Relaxed structures: Zn2BiSbO6

In Zn2BiSbO6, every Zn atom was replaced by Mg or Cd. Each began in the structure of Zn2BiSbO6, and the atoms and the lattice relaxed within its symmetry.

Zn2BiSbO6 (R-3), relaxed in r2SCAN+D3(BJ) (our DFT code):
{"group": "R-3", "cell": {"a": 5.314, "c": 15.935}, "sites": [["Bi", "3b", 0, 0, 0.5], ["O", "18f", 0.0107, 0.3607, 0.7347], ["Sb", "3a", 0, 0, 0], ["Zn", "6c", 0, 0, 0.2994]]}

Zn2BiSbO6 (R-3), relaxed in LDA (CP2K):
{"group": "R-3", "cell": {"a": 5.316, "c": 15.978}, "sites": [["Bi", "3b", 0, 0, 0.5], ["O", "18f", 0.0041, 0.3552, 0.7338], ["Sb", "3a", 0, 0, 0], ["Zn", "6c", 0, 0, 0.3018]]}

Mg2BiSbO6 (R-3), relaxed in PBEsol (our DFT code):
{"group": "R-3", "cell": {"a": 5.296, "c": 16.316}, "sites": [["Bi", "3b", 0, 0, 0.5], ["Mg", "6c", 0, 0, 0.3122], ["O", "18f", 0.0008, 0.6416, 0.2682], ["Sb", "3a", 0, 0, 0]]}

Mg2BiSbO6 (R-3), relaxed in r2SCAN+D3(BJ) (our DFT code):
{"group": "R-3", "cell": {"a": 5.265, "c": 16.283}, "sites": [["Bi", "3a", 0, 0, 0], ["Mg", "6c", 0, 0, 0.1876], ["O", "18f", 0.0009, 0.6427, 0.2317], ["Sb", "3b", 0, 0, 0.5]]}

Mg2BiSbO6 (R-3), relaxed in LDA (CP2K):
{"group": "R-3", "cell": {"a": 5.296, "c": 16.257}, "sites": [["Bi", "3b", 0, 0, 0.5], ["Mg", "6c", 0, 0, 0.3112], ["O", "18f", 0.0041, 0.6436, 0.2687], ["Sb", "3a", 0, 0, 0]]}

Cd2BiSbO6 (R-3), relaxed in r2SCAN (our DFT code):
{"group": "R-3", "cell": {"a": 5.613, "c": 15.662}, "sites": [["Bi", "3a", 0, 0, 0], ["Cd", "6c", 0, 0, 0.2115], ["O", "18f", 0.0151, 0.6223, 0.237], ["Sb", "3b", 0, 0, 0.5]]}

Cd2BiSbO6 (R-3), relaxed in PBEsol (our DFT code):
{"group": "R-3", "cell": {"a": 5.604, "c": 15.699}, "sites": [["Bi", "3b", 0, 0, 0.5], ["Cd", "6c", 0, 0, 0.2905], ["O", "18f", 0.0132, 0.39, 0.7371], ["Sb", "3a", 0, 0, 0]]}

Cd2BiSbO6 (R-3), relaxed in r2SCAN+D3(BJ) (our DFT code):
{"group": "R-3", "cell": {"a": 5.605, "c": 15.513}, "sites": [["Bi", "3b", 0, 0, 0.5], ["Cd", "6c", 0, 0, 0.2867], ["O", "18f", 0.016, 0.3926, 0.7376], ["Sb", "3a", 0, 0, 0]]}

Cd2BiSbO6 (R-3), relaxed in LDA (CP2K):
{"group": "R-3", "cell": {"a": 5.606, "c": 15.588}, "sites": [["Bi", "3b", 0, 0, 0.5], ["Cd", "6c", 0, 0, 0.2888], ["O", "18f", 0.0108, 0.3873, 0.7369], ["Sb", "3a", 0, 0, 0]]}

Cd2BiSbO6 (R-3), held on the lattice of Zn2BiSbO6, relaxed in r2SCAN (our DFT code):
{"group": "R-3", "cell": {"a": 5.325, "c": 16.028}, "sites": [["Bi", "3b", 0, 0, 0.5], ["Cd", "6c", 0, 0, 0.289], ["O", "18f", 0.0097, 0.3965, 0.7371], ["Sb", "3a", 0, 0, 0]]}

Cd2BiSbO6 (R-3), held on the lattice of Zn2BiSbO6, relaxed in r2SCAN+D3(BJ) (our DFT code):
{"group": "R-3", "cell": {"a": 5.315, "c": 15.932}, "sites": [["Bi", "3b", 0, 0, 0.5], ["Cd", "6c", 0, 0, 0.2881], ["O", "18f", 0.01, 0.3965, 0.7374], ["Sb", "3a", 0, 0, 0]]}

Cd2BiSbO6 (R-3), held on the lattice of Zn2BiSbO6, relaxed in LDA (CP2K):
{"group": "R-3", "cell": {"a": 5.316, "c": 15.981}, "sites": [["Bi", "3a", 0, 0, 0], ["Cd", "6c", 0, 0, 0.2113], ["O", "18f", 0.0057, 0.6134, 0.2371], ["Sb", "3b", 0, 0, 0.5]]}
